Relaxed structures: Ba2CaAl2As4

In Ba2CaAl2As4, every Ca atom was replaced by Mg or Sr. Each began in the structure of Ba2CaAl2As4, and the atoms and the lattice relaxed within its symmetry.

Ba2CaAl2As4 (C2/m), relaxed in PBEsol (our DFT code):
{"group": "C2/m", "cell": {"a": 15.767, "b": 4.116, "c": 7.687, "beta": 109.46}, "sites": [["Al", "4i", 0.1697, 0.5, 0.9773], ["As", "4i", 0.023, 0.5, 0.746], ["As", "4i", 0.2104, 0, 0.1842], ["Ba", "4i", 0.1243, 0, 0.5481], ["Ca", "2a", 0, 0, 0]]}

Ba2CaAl2As4 (C2/m), relaxed in OFR2 (VASP):
{"group": "C2/m", "cell": {"a": 15.824, "b": 4.115, "c": 7.709, "beta": 109.57}, "sites": [["Al", "4i", 0.17, 0.5, 0.9773], ["As", "4i", 0.024, 0.5, 0.7473], ["As", "4i", 0.2107, 0, 0.1835], ["Ba", "4i", 0.1238, 0, 0.546], ["Ca", "2a", 0, 0, 0]]}

Ba2CaAl2As4 (C2/m), relaxed in r2SCAN+D3(BJ)-ATM (our DFT code):
{"group": "C2/m", "cell": {"a": 15.909, "b": 4.127, "c": 7.766, "beta": 109.65}, "sites": [["Al", "4i", 0.1705, 0.5, 0.9768], ["As", "4i", 0.0252, 0.5, 0.7501], ["As", "4i", 0.2106, 0, 0.1806], ["Ba", "4i", 0.1235, 0, 0.5445], ["Ca", "2a", 0, 0, 0]]}

Ba2MgAl2As4 (C2/m), relaxed in PBEsol (our DFT code):
{"group": "C2/m", "cell": {"a": 15.602, "b": 4.039, "c": 7.5, "beta": 108.62}, "sites": [["Al", "4i", 0.1683, 0.5, 0.9832], ["As", "4i", 0.0178, 0.5, 0.7622], ["As", "4i", 0.2126, 0, 0.1916], ["Ba", "4i", 0.1224, 0, 0.5443], ["Mg", "2a", 0, 0, 0]]}

Ba2MgAl2As4 (C2/m), relaxed in r2SCAN+D3(BJ)-ATM (our DFT code):
{"group": "C2/m", "cell": {"a": 15.756, "b": 4.042, "c": 7.559, "beta": 108.71}, "sites": [["Al", "4i", 0.1692, 0.5, 0.9837], ["As", "4i", 0.0204, 0.5, 0.7672], ["As", "4i", 0.2131, 0, 0.1888], ["Ba", "4i", 0.1216, 0, 0.5401], ["Mg", "2a", 0, 0, 0]]}

Ba2SrAl2As4 (C2/m), relaxed in OFR2 (VASP):
{"group": "C2/m", "cell": {"a": 16.2, "b": 4.165, "c": 7.838, "beta": 110.61}, "sites": [["Al", "4i", 0.1713, 0.5, 0.9744], ["As", "4i", 0.0282, 0.5, 0.738], ["As", "4i", 0.2125, 0, 0.1803], ["Ba", "4i", 0.1245, 0, 0.5467], ["Sr", "2a", 0, 0, 0]]}

Ba2SrAl2As4 (C2/m), relaxed in r2SCAN+D3(BJ)-ATM (our DFT code):
{"group": "C2/m", "cell": {"a": 16.291, "b": 4.174, "c": 7.902, "beta": 110.72}, "sites": [["Al", "4i", 0.172, 0.5, 0.9736], ["As", "4i", 0.0295, 0.5, 0.7411], ["As", "4i", 0.2123, 0, 0.1775], ["Ba", "4i", 0.124, 0, 0.545], ["Sr", "2a", 0, 0, 0]]}

Ba2SrAl2As4 (C2/m), held on the lattice of Ba2CaAl2As4, relaxed in r2SCAN (our DFT code):
{"group": "C2/m", "cell": {"a": 16.022, "b": 4.146, "c": 7.81, "beta": 109.77}, "sites": [["Al", "4i", 0.1717, 0.5, 0.9741], ["As", "4i", 0.0294, 0.5, 0.7397], ["As", "4i", 0.2113, 0, 0.1795], ["Ba", "4i", 0.1251, 0, 0.5425], ["Sr", "2a", 0, 0, 0]]}

Ba2SrAl2As4 (C2/m), held on the lattice of Ba2CaAl2As4, relaxed in PBEsol (our DFT code):
{"group": "C2/m", "cell": {"a": 15.767, "b": 4.116, "c": 7.687, "beta": 109.46}, "sites": [["Al", "4i", 0.1708, 0.5, 0.9753], ["As", "4i", 0.0269, 0.5, 0.7343], ["As", "4i", 0.2112, 0, 0.1844], ["Ba", "4i", 0.1268, 0, 0.5452], ["Sr", "2a", 0, 0, 0]]}

Ba2SrAl2As4 (C2/m), held on the lattice of Ba2CaAl2As4, relaxed in r2SCAN+D3(BJ)-ATM (our DFT code):
{"group": "C2/m", "cell": {"a": 15.909, "b": 4.127, "c": 7.766, "beta": 109.65}, "sites": [["Al", "4i", 0.1716, 0.5, 0.9747], ["As", "4i", 0.0291, 0.5, 0.739], ["As", "4i", 0.2113, 0, 0.1808], ["Ba", "4i", 0.1255, 0, 0.5418], ["Sr", "2a", 0, 0, 0]]}
